Relaxed structures: ScAl3C3

In ScAl3C3, one Al atom in 24 (4-fold site) was replaced by Sn or Pb. All runs used one cell of 56 atoms, in which the atoms and the lattice relaxed.

Sn substituting for Al (4-fold site) in ScAl3C3 (P63/mmc), 1 in 24, relaxed in PBE:
{"group": "P3m1", "cell": {"a": 6.742, "c": 16.864}, "sites": [["Al", "1a", 0, 0, 0.1228], ["Al", "1a", 0, 0, 0.7654], ["Al", "1c", "2/3", "1/3", 0.2645], ["Al", "1c", "2/3", "1/3", 0.6311], ["Al", "1c", "2/3", "1/3", 0.8702], ["Al", "3d", 0.0004, 0.5002, 0.7449], ["Al", "3d", 0.0124, 0.5062, 0.3704], ["Al", "3d", 0.1619, 0.3239, 0.6313], ["Al", "3d", 0.1687, 0.3375, 0.2314], ["Al", "3d", 0.1721, 0.3442, 0.8715], ["Al", "3d", 0.5081, 0.0163, 0.1273], ["C", "1a", 0, 0, 0.2436], ["C", "1a", 0, 0, 0.5831], ["C", "1a", 0, 0, 0.9079], ["C", "1c", "2/3", "1/3", 0.0798], ["C", "1c", "2/3", "1/3", 0.4065], ["C", "1c", "2/3", "1/3", 0.7515], ["C", "3d", 0.0002, 0.5001, 0.9161], ["C", "3d", 0.1663, 0.3326, 0.7513], ["C", "3d", 0.1678, 0.3356, 0.0923], ["C", "3d", 0.1735, 0.347, 0.4208], ["C", "3d", 0.5001, 0.0003, 0.2493], ["C", "3d", 0.5004, 0.0008, 0.5919], ["Sc", "1b", "1/3", "2/3", 0.0044], ["Sc", "1b", "1/3", "2/3", 0.5065], ["Sc", "3d", 0.3357, 0.1679, 0.5028], ["Sc", "3d", 0.3374, 0.1687, 0.9964], ["Sn", "1a", 0, 0, 0.3698]]}

Pb substituting for Al (4-fold site) in ScAl3C3 (P63/mmc), 1 in 24, relaxed in PBE:
{"group": "P3m1", "cell": {"a": 6.752, "c": 16.911}, "sites": [["Al", "1a", 0, 0, 0.1204], ["Al", "1a", 0, 0, 0.7667], ["Al", "1c", "2/3", "1/3", 0.2651], ["Al", "1c", "2/3", "1/3", 0.632], ["Al", "1c", "2/3", "1/3", 0.87], ["Al", "3d", 0.0003, 0.5002, 0.745], ["Al", "3d", 0.0143, 0.5071, 0.3707], ["Al", "3d", 0.1616, 0.3232, 0.632], ["Al", "3d", 0.169, 0.3379, 0.2289], ["Al", "3d", 0.1724, 0.3449, 0.8715], ["Al", "3d", 0.5087, 0.0175, 0.1266], ["C", "1a", 0, 0, 0.2397], ["C", "1a", 0, 0, 0.5829], ["C", "1a", 0, 0, 0.9073], ["C", "1c", "2/3", "1/3", 0.0792], ["C", "1c", "2/3", "1/3", 0.4063], ["C", "1c", "2/3", "1/3", 0.7518], ["C", "3d", 0.0001, 0.5, 0.2492], ["C", "3d", 0.0002, 0.5001, 0.9158], ["C", "3d", 0.1662, 0.3324, 0.7515], ["C", "3d", 0.1682, 0.3365, 0.0919], ["C", "3d", 0.1774, 0.3547, 0.4235], ["C", "3d", 0.5007, 0.0014, 0.593], ["Pb", "1a", 0, 0, 0.3691], ["Sc", "1b", "1/3", "2/3", 0.0043], ["Sc", "1b", "1/3", "2/3", 0.5083], ["Sc", "3d", 0.3358, 0.1679, 0.5036], ["Sc", "3d", 0.338, 0.169, 0.9956]]}
